Relaxed structures: W3MoC4

In W3MoC4, every Mo atom was replaced by Ti, V or Nb. Each began in the structure of W3MoC4, and the atoms and the lattice relaxed within its symmetry.

W3MoC4 (P-6m2), relaxed in revTPSS (VASP):
{"group": "P-6m2", "cell": {"a": 2.905, "c": 11.357}, "sites": [["C", "2h", "1/3", "2/3", 0.1247], ["C", "2h", "1/3", "2/3", 0.3748], ["Mo", "1a", 0, 0, 0], ["W", "1b", 0, 0, 0.5], ["W", "2g", 0, 0, 0.2495]]}

W3TiC4 (P-6m2), spin-polarized, relaxed in r2SCAN (our DFT code):
{"group": "P-6m2", "cell": {"a": 2.932, "c": 11.258}, "sites": [["C", "2h", "1/3", "2/3", 0.129], ["C", "2h", "1/3", "2/3", 0.3757], ["Ti", "1a", 0, 0, 0], ["W", "1b", 0, 0, 0.5], ["W", "2g", 0, 0, 0.2479]]}

W3TiC4 (P-6m2), spin-polarized, relaxed in PBEsol (our DFT code):
{"group": "P-6m2", "cell": {"a": 2.915, "c": 11.22}, "sites": [["C", "2h", "1/3", "2/3", 0.1284], ["C", "2h", "1/3", "2/3", 0.3754], ["Ti", "1a", 0, 0, 0], ["W", "1b", 0, 0, 0.5], ["W", "2g", 0, 0, 0.2478]]}

W3VC4 (P-6m2), relaxed in PBEsol (our DFT code):
{"group": "P-6m2", "cell": {"a": 2.883, "c": 11.118}, "sites": [["C", "2h", "1/3", "2/3", 0.1203], ["C", "2h", "1/3", "2/3", 0.3732], ["V", "1a", 0, 0, 0], ["W", "1b", 0, 0, 0.5], ["W", "2g", 0, 0, 0.2446]]}

W3NbC4 (P-6m2), relaxed in PBEsol (our DFT code):
{"group": "P-6m2", "cell": {"a": 2.925, "c": 11.357}, "sites": [["C", "2h", "1/3", "2/3", 0.1319], ["C", "2h", "1/3", "2/3", 0.3766], ["Nb", "1a", 0, 0, 0], ["W", "1b", 0, 0, 0.5], ["W", "2g", 0, 0, 0.2514]]}

W3NbC4 (P-6m2), relaxed in revTPSS (VASP):
{"group": "P-6m2", "cell": {"a": 2.934, "c": 11.419}, "sites": [["C", "2h", "1/3", "2/3", 0.1316], ["C", "2h", "1/3", "2/3", 0.3766], ["Nb", "1a", 0, 0, 0], ["W", "1b", 0, 0, 0.5], ["W", "2g", 0, 0, 0.2514]]}
